Relaxed structures: MgCu2SiSeTe3

In MgCu2SiSeTe3, every Si atom was replaced by Ge or Sn. Each began in the structure of MgCu2SiSeTe3, and the atoms and the lattice relaxed within its symmetry.

MgCu2SiSeTe3 (Cm), relaxed in r2SCAN:
{"group": "Cm", "cell": {"a": 8.515, "b": 8.53, "c": 7.133, "beta": 125.89}, "sites": [["Cu", "4b", 0.0043, 0.2379, 0.0112], ["Mg", "2a", 0.031, 0.5, 0.5408], ["Se", "2a", 0.4085, 0.5, 0.78], ["Si", "2a", 0.4999, 0.5, 0.5287], ["Te", "2a", 0.3692, 0, 0.7912], ["Te", "4b", 0.375, 0.2658, 0.2584]]}

MgCu2SnSeTe3 (Cm), relaxed in PBEsol:
{"group": "Cm", "cell": {"a": 8.608, "b": 8.597, "c": 7.37, "beta": 125.38}, "sites": [["Cu", "4b", 0.0047, 0.2372, 0.012], ["Mg", "2a", 0.0298, 0.5, 0.5409], ["Se", "2a", 0.3984, 0.5, 0.8018], ["Sn", "2a", 0.4985, 0.5, 0.5263], ["Te", "2a", 0.3968, 0, 0.8096], ["Te", "4b", 0.3671, 0.2461, 0.2386]]}

MgCu2SnSeTe3 (Cm), relaxed in HSE06:
{"group": "Cm", "cell": {"a": 8.681, "b": 8.713, "c": 7.428, "beta": 125.33}, "sites": [["Cu", "4b", 0.4967, 0.2632, 0.9879], ["Mg", "2a", 0.4704, 0, 0.4605], ["Se", "2a", 0.1035, 0, 0.2091], ["Sn", "2a", 0.4988, 0.5, 0.4736], ["Te", "2a", 0.1073, 0.5, 0.1969], ["Te", "4b", 0.1296, 0.2512, 0.7521]]}

MgCu2GeSeTe3 (Cm), held on the lattice of MgCu2SiSeTe3, relaxed in r2SCAN:
{"group": "Cm", "cell": {"a": 8.512, "b": 8.528, "c": 7.134, "beta": 125.87}, "sites": [["Cu", "4b", 0.4954, 0.2626, 0.9891], ["Ge", "2a", 0.0009, 0, 0.4735], ["Mg", "2a", 0.4687, 0, 0.4577], ["Se", "2a", 0.0954, 0, 0.2119], ["Te", "2a", 0.1218, 0.5, 0.2019], ["Te", "4b", 0.1276, 0.2413, 0.7485]]}

MgCu2GeSeTe3 (Cm), held on the lattice of MgCu2SiSeTe3, relaxed in PBEsol:
{"group": "Cm", "cell": {"a": 8.483, "b": 8.48, "c": 7.066, "beta": 126.06}, "sites": [["Cu", "4b", 0.0059, 0.2371, 0.0104], ["Ge", "2a", 0.4976, 0.5, 0.5257], ["Mg", "2a", 0.0309, 0.5, 0.5443], ["Se", "2a", 0.4053, 0.5, 0.7922], ["Te", "2a", 0.3788, 0, 0.8022], ["Te", "4b", 0.3714, 0.2578, 0.2473]]}

MgCu2GeSeTe3 (Cm), held on the lattice of MgCu2SiSeTe3, relaxed in HSE06:
{"group": "Cm", "cell": {"a": 8.528, "b": 8.568, "c": 7.154, "beta": 125.8}, "sites": [["Cu", "4b", 0.4954, 0.2633, 0.9894], ["Ge", "2a", 0.5, 0.5, 0.4733], ["Mg", "2a", 0.4701, 0, 0.4588], ["Se", "2a", 0.0965, 0, 0.2172], ["Te", "2a", 0.1243, 0.5, 0.2036], ["Te", "4b", 0.1255, 0.2396, 0.7443]]}
